Relaxed structures: MoN

Biaxial strain was applied to MoN in the (11-20) plane. Positive strain is tensile. The atoms and the rest of the lattice relaxed, so that the only stress is the imposed one.

MoN (P63/mmc), -1.6% biaxial strain in the (11-20) plane, relaxed in PBEsol (VASP):
{"group": "Cmcm", "cell": {"a": 2.869, "b": 4.825, "c": 5.556}, "sites": [["Mo", "4a", 0, 0, 0], ["N", "4c", 0, 0.3373, 0.25]]}

MoN (P63/mmc), -0.8% biaxial strain in the (11-20) plane, relaxed in PBEsol (VASP):
{"group": "Cmcm", "cell": {"a": 2.849, "b": 4.864, "c": 5.601}, "sites": [["Mo", "4a", 0, 0, 0], ["N", "4c", 0, 0.3352, 0.25]]}

MoN (P63/mmc), +0.8% biaxial strain in the (11-20) plane, relaxed in PBEsol (VASP):
{"group": "Cmcm", "cell": {"a": 2.814, "b": 4.943, "c": 5.691}, "sites": [["Mo", "4a", 0, 0, 0], ["N", "4c", 0, 0.3316, 0.75]]}

MoN (P63/mmc), +1.6% biaxial strain in the (11-20) plane, relaxed in PBEsol (VASP):
{"group": "Cmcm", "cell": {"a": 2.799, "b": 4.982, "c": 5.736}, "sites": [["Mo", "4a", 0, 0, 0], ["N", "4c", 0, 0.33, 0.75]]}

MoN (P63/mmc), +1.6% biaxial strain in the (11-20) plane, other dimensions held, relaxed in PBEsol (VASP):
{"group": "Cmcm", "cell": {"a": 2.831, "b": 4.982, "c": 5.736}, "sites": [["Mo", "4a", 0, 0, 0], ["N", "4c", 0, 0.3315, 0.75]]}
